TaTiCo3Cu (R3m)

TaTiCo3Cu was modelled from TaNbCo3Cu (R3m; itself made from TaCo2 by substitution) by replacing Nb by Mo, then replacing Mo by Ti.

Our DFT code relaxed the cell in r2SCAN, with our DFT code's soft PAW datasets, plane waves to 500 eV, Gaussian smearing of 0.1 eV. A copy was also relaxed with the hybrid HSE06 (our DFT code), PBEsol (our DFT code) and the machine-learned potential PET-OMat-S.

Computing times, on virtual CPUs of a shared AMD EPYC server
Method | k-points | One run
r2SCAN (our DFT code) | 10×10×10 | 91 s on 1 CPU
r2SCAN (GPAW) | 10×10×10 | not given
PBEsol (our DFT code) | 10×10×10 | 55 s on 1 CPU
r2SCAN+rVV10 (our DFT code) | 10×10×10 | 51 s on 1 CPU
HSE06 (our DFT code) | 8×8×8 | 51 s on 6 CPUs
PET-OMat-S | n/a | under 1 s on 1 CPU
PBEsol+DMFT (w2dynamics) | 12×12×12 | not given
One run is the wall time to compute the 6-atom cell from scratch, at fixed geometry with those k-points, plus any analysis of its bands, orbitals and charges, which differs between methods. DMFT's k-points and times are for primitive cells, which can have fewer atoms, and one run covers its bands and all the iterations of its loop.

The properties listed below are for a state with no moment on Co. HSE06 tends to make a metal's bands too wide and its moments too large, so a GGA is often nearer to measurement. The density of states is a broadened average over interpolated bands, and can be 20% or more from the value at the Fermi level itself. A review of the runs doubts the formation energy from r2SCAN (our DFT code), r2SCAN+rVV10 (our DFT code) and HSE06 (our DFT code), as a missing or small moment may come from starting with too little spin, or none.

Property | r2SCAN | HSE06 | PBEsol | PET-OMat-S
Formation energy (eV/atom) | −0.037 | 0.286 | −0.190 | −0.170
Volume per atom (Å³) | 12.36 | 12.36 | 12.21 | 12.71
Density of states at E_F (states/eV per atom) | 1.13 | 0.59 | 1.24 | n/a
Highest phonon at Γ (cm⁻¹) | n/a | 423 | 407 | 388

It has no band gap in r2SCAN. It has none in HSE06 either. Dynamical mean-field theory (PBEsol+DMFT in w2dynamics; U = 7.3 eV and J = 0.88 eV on Co d; U = 9.4 eV and J = 0.98 eV on Cu d; U = 3.7 eV and J = 0.57 eV on Ti d) describes the paramagnet at 600 K. Such results depend on U and J. The paramagnet is a Fermi liquid. It has a mass enhancement of 1.4 and no large unscreened d moment.

At 0 K, PBEsol finds it unstable, with imaginary vibration at the zone centre (down to 84i cm⁻¹).

The crystal is trigonal (R3m). Its primitive cell in extended XYZ format, in Å:
6
Lattice="2.3808 1.3746 3.777 -2.3808 1.3746 3.777 0 -2.7491 3.777" pbc="T T T"
Co 1.188 -0.686 5.183
Co -1.188 -0.686 5.183
Co 0 1.372 5.183
Cu 0 0 7.07
Ti 0 0 2.867
Ta 0 0 0.009